Relaxed structures: CaVO3

Hydrostatic pressure was applied to CaVO3. The atoms and the lattice relaxed at each pressure.

CaVO3 (Pm-3m), spin-polarized, unstable to distortion according to a learned potential, relaxed in PBE (VASP):
{"group": "Pm-3m", "cell": {"a": 3.804}, "sites": [["Ca", "1b", 0.5, 0.5, 0.5], ["O", "3d", 0, 0, 0.5], ["V", "1a", 0, 0, 0]]}

CaVO3 (Pm-3m), spin-polarized, unstable to distortion according to a learned potential, relaxed in LDA (SIESTA):
{"group": "Pm-3m", "cell": {"a": 3.726}, "sites": [["Ca", "1b", 0.5, 0.5, 0.5], ["O", "3d", 0, 0, 0.5], ["V", "1a", 0, 0, 0]]}

CaVO3 (Pm-3m), at 3 GPa, spin-polarized, relaxed in PBE (VASP):
{"group": "Pm-3m", "cell": {"a": 3.784}, "sites": [["Ca", "1b", 0.5, 0.5, 0.5], ["O", "3d", 0, 0, 0.5], ["V", "1a", 0, 0, 0]]}

CaVO3 (Pm-3m), at 3 GPa, spin-polarized, relaxed in r2SCAN (VASP):
{"group": "Pm-3m", "cell": {"a": 3.765}, "sites": [["Ca", "1b", 0.5, 0.5, 0.5], ["O", "3d", 0, 0, 0.5], ["V", "1a", 0, 0, 0]]}

CaVO3 (Pm-3m), at 3 GPa, spin-polarized, relaxed in LDA (SIESTA):
{"group": "Pm-3m", "cell": {"a": 3.71}, "sites": [["Ca", "1b", 0.5, 0.5, 0.5], ["O", "3d", 0, 0, 0.5], ["V", "1a", 0, 0, 0]]}

CaVO3 (Pm-3m), at 6 GPa, spin-polarized, relaxed in PBE (VASP):
{"group": "Pm-3m", "cell": {"a": 3.766}, "sites": [["Ca", "1b", 0.5, 0.5, 0.5], ["O", "3d", 0, 0, 0.5], ["V", "1a", 0, 0, 0]]}

CaVO3 (Pm-3m), at 6 GPa, spin-polarized, relaxed in r2SCAN (VASP):
{"group": "Pm-3m", "cell": {"a": 3.745}, "sites": [["Ca", "1b", 0.5, 0.5, 0.5], ["O", "3d", 0, 0, 0.5], ["V", "1a", 0, 0, 0]]}

CaVO3 (Pm-3m), at 6 GPa, spin-polarized, relaxed in LDA (SIESTA):
{"group": "Pm-3m", "cell": {"a": 3.695}, "sites": [["Ca", "1b", 0.5, 0.5, 0.5], ["O", "3d", 0, 0, 0.5], ["V", "1a", 0, 0, 0]]}

CaVO3 (Pm-3m), at 9 GPa, spin-polarized, relaxed in PBE (VASP):
{"group": "Pm-3m", "cell": {"a": 3.749}, "sites": [["Ca", "1b", 0.5, 0.5, 0.5], ["O", "3d", 0, 0, 0.5], ["V", "1a", 0, 0, 0]]}

CaVO3 (Pm-3m), at 9 GPa, spin-polarized, relaxed in r2SCAN (VASP):
{"group": "Pm-3m", "cell": {"a": 3.727}, "sites": [["Ca", "1b", 0.5, 0.5, 0.5], ["O", "3d", 0, 0, 0.5], ["V", "1a", 0, 0, 0]]}

CaVO3 (Pm-3m), at 9 GPa, spin-polarized, relaxed in LDA (SIESTA):
{"group": "Pm-3m", "cell": {"a": 3.68}, "sites": [["Ca", "1b", 0.5, 0.5, 0.5], ["O", "3d", 0, 0, 0.5], ["V", "1a", 0, 0, 0]]}

CaVO3 (Pm-3m), at 12 GPa, spin-polarized, relaxed in PBE (VASP):
{"group": "Pm-3m", "cell": {"a": 3.733}, "sites": [["Ca", "1b", 0.5, 0.5, 0.5], ["O", "3d", 0, 0, 0.5], ["V", "1a", 0, 0, 0]]}

CaVO3 (Pm-3m), at 12 GPa, spin-polarized, relaxed in r2SCAN (VASP):
{"group": "Pm-3m", "cell": {"a": 3.712}, "sites": [["Ca", "1b", 0.5, 0.5, 0.5], ["O", "3d", 0, 0, 0.5], ["V", "1a", 0, 0, 0]]}

CaVO3 (Pm-3m), at 12 GPa, spin-polarized, relaxed in LDA (SIESTA):
{"group": "Pm-3m", "cell": {"a": 3.667}, "sites": [["Ca", "1b", 0.5, 0.5, 0.5], ["O", "3d", 0, 0, 0.5], ["V", "1a", 0, 0, 0]]}
